Relaxed structures: CsAg3O2

Biaxial strain was applied to CsAg3O2 in the (0001) plane. Positive strain is tensile. The atoms and the rest of the lattice relaxed, so that the only stress is the imposed one.

CsAg3O2 (P-3m1), unstable to distortion according to a learned potential, relaxed in PBE (Quantum ESPRESSO):
{"group": "P-3m1", "cell": {"a": 5.801, "c": 5.705}, "sites": [["Ag", "3e", 0, 0.5, 0], ["Cs", "1b", 0, 0, 0.5], ["O", "2d", "1/3", "2/3", 0.2191]]}

CsAg3O2 (P-3m1), unstable to distortion according to a learned potential, relaxed in PBEsol (VASP):
{"group": "P-3m1", "cell": {"a": 5.632, "c": 5.411}, "sites": [["Ag", "3e", 0, 0.5, 0], ["Cs", "1b", 0, 0, 0.5], ["O", "2d", "1/3", "2/3", 0.233]]}

CsAg3O2 (P-3m1), -1.6% biaxial strain in the (0001) plane, relaxed in PBE (Quantum ESPRESSO):
{"group": "P-3m1", "cell": {"a": 5.708, "c": 5.79}, "sites": [["Ag", "3e", 0, 0.5, 0], ["Cs", "1b", 0, 0, 0.5], ["O", "2d", "1/3", "2/3", 0.223]]}

CsAg3O2 (P-3m1), -1.6% biaxial strain in the (0001) plane, relaxed in PBEsol (VASP):
{"group": "P-3m1", "cell": {"a": 5.542, "c": 5.506}, "sites": [["Ag", "3e", 0, 0.5, 0], ["Cs", "1b", 0, 0, 0.5], ["O", "2d", "1/3", "2/3", 0.236]]}

CsAg3O2 (P-3m1), -0.8% biaxial strain in the (0001) plane, relaxed in PBE (Quantum ESPRESSO):
{"group": "P-3m1", "cell": {"a": 5.755, "c": 5.745}, "sites": [["Ag", "3e", 0, 0.5, 0], ["Cs", "1b", 0, 0, 0.5], ["O", "2d", "1/3", "2/3", 0.2212]]}

CsAg3O2 (P-3m1), -0.8% biaxial strain in the (0001) plane, relaxed in PBEsol (VASP):
{"group": "P-3m1", "cell": {"a": 5.587, "c": 5.459}, "sites": [["Ag", "3e", 0, 0.5, 0], ["Cs", "1b", 0, 0, 0.5], ["O", "2d", "1/3", "2/3", 0.2345]]}

CsAg3O2 (P-3m1), +0.8% biaxial strain in the (0001) plane, relaxed in PBE (Quantum ESPRESSO):
{"group": "P-3m1", "cell": {"a": 5.847, "c": 5.662}, "sites": [["Ag", "3e", 0, 0.5, 0], ["Cs", "1b", 0, 0, 0.5], ["O", "2d", "1/3", "2/3", 0.217]]}

CsAg3O2 (P-3m1), +0.8% biaxial strain in the (0001) plane, relaxed in PBEsol (VASP):
{"group": "P-3m1", "cell": {"a": 5.677, "c": 5.365}, "sites": [["Ag", "3e", 0, 0.5, 0], ["Cs", "1b", 0, 0, 0.5], ["O", "2d", "1/3", "2/3", 0.2313]]}

CsAg3O2 (P-3m1), +1.6% biaxial strain in the (0001) plane, relaxed in PBE (Quantum ESPRESSO):
{"group": "P-3m1", "cell": {"a": 5.894, "c": 5.621}, "sites": [["Ag", "3e", 0, 0.5, 0], ["Cs", "1b", 0, 0, 0.5], ["O", "2d", "1/3", "2/3", 0.2147]]}

CsAg3O2 (P-3m1), +1.6% biaxial strain in the (0001) plane, relaxed in PBEsol (VASP):
{"group": "P-3m1", "cell": {"a": 5.722, "c": 5.315}, "sites": [["Ag", "3e", 0, 0.5, 0], ["Cs", "1b", 0, 0, 0.5], ["O", "2d", "1/3", "2/3", 0.2296]]}

CsAg3O2 (P-3m1), +1.6% biaxial strain in the (0001) plane, other dimensions held, relaxed in PBE (Quantum ESPRESSO):
{"group": "P-3m1", "cell": {"a": 5.894, "c": 5.706}, "sites": [["Ag", "3e", 0, 0.5, 0], ["Cs", "1b", 0, 0, 0.5], ["O", "2d", "1/3", "2/3", 0.2117]]}

CsAg3O2 (P-3m1), +1.6% biaxial strain in the (0001) plane, other dimensions held, relaxed in PBEsol (VASP):
{"group": "P-3m1", "cell": {"a": 5.722, "c": 5.412}, "sites": [["Ag", "3e", 0, 0.5, 0], ["Cs", "1b", 0, 0, 0.5], ["O", "2d", "1/3", "2/3", 0.2256]]}
